Relaxed structures: LaVO4

In LaVO4, one V atom in 4 was replaced by K, Gd or Er. All runs used one cell of 24 atoms, in which the atoms and the lattice relaxed.

LaVO4 (P21/c), relaxed in HISS:
{"group": "P2_1/c", "cell": {"a": 6.703, "b": 7.258, "c": 8.364, "beta": 125.69}, "sites": [["La", "4e", 0.1785, 0.155, 0.2788], ["O", "4e", 0.1123, 0.6587, 0.614], ["O", "4e", 0.1799, 0.0019, 0.7519], ["O", "4e", 0.3432, 0.6037, 0.0211], ["O", "4e", 0.3965, 0.2179, 0.1193], ["V", "4e", 0.3121, 0.6634, 0.1985]]}

Gd substituting for V in LaVO4 (P21/c), 1 in 4, spin-polarized, relaxed in PBEsol:
24
Lattice="-6.8465 -0.3598 -0.083 -1.9263 -0.1973 -6.7821 -0.3803 -7.1205 -0.1028" pbc="T T T"
O -6.888 -6.01 -6.149
O -1.919 -1.56 -6.042
La -4.126 -2.604 -5.406
O -4.497 -7.208 -5.067
La -2.178 -6.475 -5.042
O -2.406 -4.126 -4.96
V -5.85 -6.188 -4.803
Gd -7.563 -3.325 -4.788
O -6.195 -1.87 -4.359
O -5.371 -4.608 -4.336
O -6.973 -6.654 -3.613
O -1.969 -1.249 -3.397
O -2.629 -5.573 -2.595
O -4.089 -2.771 -2.618
O -7.324 -3.947 -2.322
V -3.193 -1.391 -2.176
O -4.78 -7.314 -2.044
La -6.6 -1.488 -1.755
La -4.859 -4.882 -1.624
V -1.516 -4.829 -1.544
O -7.288 -6.313 -0.864
O -2.211 -1.493 -0.805
O -2.58 -4.224 -0.378
O -5.286 -2.951 -0.251

Er substituting for V in LaVO4 (P21/c), 1 in 4, spin-polarized, relaxed in PBEsol:
24
Lattice="-6.8108 -0.3769 -0.0654 -1.9013 -0.1963 -6.7376 -0.3964 -7.1343 -0.0949" pbc="T T T"
O -6.86 -6.114 -6.137
O -1.829 -1.557 -5.996
La -4.102 -2.627 -5.347
O -4.484 -7.226 -5.004
La -2.203 -6.447 -5.007
O -2.365 -4.11 -4.897
V -5.85 -6.216 -4.77
Er -7.517 -3.304 -4.725
O -5.402 -4.614 -4.341
O -6.109 -1.947 -4.245
O -6.981 -6.652 -3.576
O -1.938 -1.265 -3.388
O -2.672 -5.588 -2.583
O -4.059 -2.785 -2.553
O -7.304 -3.964 -2.31
V -3.155 -1.398 -2.154
O -4.767 -7.341 -2.019
La -6.54 -1.496 -1.761
La -4.868 -4.91 -1.597
V -1.533 -4.836 -1.559
O -7.271 -6.333 -0.857
O -2.171 -1.481 -0.785
O -2.575 -4.234 -0.375
O -5.243 -2.982 -0.149
